Relaxed structures: ZrTiSi2

The outermost plane of Ti on both faces of a (100) film of ZrTiSi2 was replaced by Hf, Ta or W. The film has 16 atoms in its cell. They relaxed, at the in-plane lattice that an earlier step gave it.

A (100) film of ZrTiSi2, about 7 Å thick (on the ordered crystal's own axes), with W for the outermost Ti, relaxed in PBEsol (GPAW):
16
Lattice="6.6972 0 0 0 5.1409 0 0 0 18.7054" pbc="T T F"
Si 4.995 3.181 6.481
Si 1.191 4.572 6.453
Zr 3.881 0.606 6.639
W 0.513 1.981 6.936
Zr 2.808 3.196 8.337
Si 1.944 0.661 8.428
Si 5.332 1.842 8.454
Ti 6.209 4.525 8.458
Ti 0.488 1.954 10.247
Si 4.753 3.231 10.278
Si 1.365 4.412 10.251
Zr 3.889 0.626 10.368
W 6.184 4.552 11.769
Zr 2.816 3.176 12.067
Si 1.703 0.611 12.224
Si 5.506 2.001 12.252
